Relaxed structures: WP2

One point defect at a time was put into WP2: P vacancy (5-fold site); P vacancy (4-fold site). The perfect cell has 36 atoms. Its lattice was held, and the atoms relaxed.

A neutral P vacancy (5-fold site) in WP2 (Cmc21), 36-atom cell, relaxed in PBE (VASP):
35
Lattice="-4.7826 -5.6064 -5.0029 4.7826 5.6064 -5.0029 4.7826 -5.6064 5.0029" pbc="T T T"
P 0.006 -0.766 -8.103
W 1.594 1.091 -7.49
P -0.007 -2.249 -6.528
P 3.196 -2.249 -6.528
P -1.592 -4.798 -5.611
P 1.594 -4.822 -5.64
P 3.2 0.777 -5.582
W 1.594 -1.028 -4.986
P 1.594 -3.357 -4.007
P -1.603 -3.325 -4.004
P 4.792 -3.325 -4.004
P 3.192 2.26 -3.988
P -1.6 -6.372 -3.1
P 1.594 -6.4 -3.061
P -0.094 -0.794 -3.12
P 3.282 -0.794 -3.12
W 0.003 -4.565 -2.498
W 3.186 -4.565 -2.498
W 1.594 1.016 -2.51
W 4.791 1.051 -2.482
P 1.594 -7.894 -1.494
P 0.007 -2.247 -1.502
P 3.182 -2.247 -1.502
P 6.377 -2.302 -1.357
P -0.002 -10.405 -0.608
P 4.771 -4.829 -0.579
P 1.594 -4.883 -0.515
W -0.035 -6.674 -0.057
W 3.223 -6.674 -0.057
W 1.594 -1.034 -0.003
W 4.79 -1.039 0.001
W 7.963 -1.039 0.001
P 1.594 -3.357 1.007
P 4.779 -3.347 1.015
W 3.179 -4.555 2.521

A neutral P vacancy (4-fold site) in WP2 (Cmc21), 36-atom cell, relaxed in PBE (VASP):
35
Lattice="-4.7826 -5.6064 -5.0029 4.7826 5.6064 -5.0029 4.7826 -5.6064 5.0029" pbc="T T T"
P 0.015 -0.775 -8.118
W 1.594 1.044 -7.514
P 0.039 -2.276 -6.541
P 3.149 -2.276 -6.541
P -1.578 -4.791 -5.627
P 1.594 -4.817 -5.613
P 3.195 0.776 -5.595
W 1.594 -1.053 -5.002
W 4.774 -1.04 -5.002
P -1.57 -3.356 -4.002
P 1.594 -3.362 -3.997
P 4.758 -3.356 -4.002
P 3.234 2.257 -4.007
P -1.61 -6.381 -3.115
P 1.594 -6.391 -3.076
P 0.008 -0.797 -3.084
P 3.181 -0.797 -3.084
P 6.377 -0.797 -3.095
W 0.015 -4.574 -2.481
W 3.173 -4.574 -2.481
W 1.594 1.045 -2.504
W 4.771 0.998 -2.499
P 1.594 -7.866 -1.494
P 0.027 -2.279 -1.482
P 3.161 -2.279 -1.482
P 6.377 -2.266 -1.497
P -0.016 -10.397 -0.624
P 4.776 -4.83 -0.592
P 1.594 -4.702 -0.335
W 1.594 -0.961 -0.087
W 3.197 -6.646 0.001
W 4.768 -1.049 -0.003
W 7.985 -1.049 -0.003
P 4.737 -3.349 0.996
W 3.2 -4.608 2.503
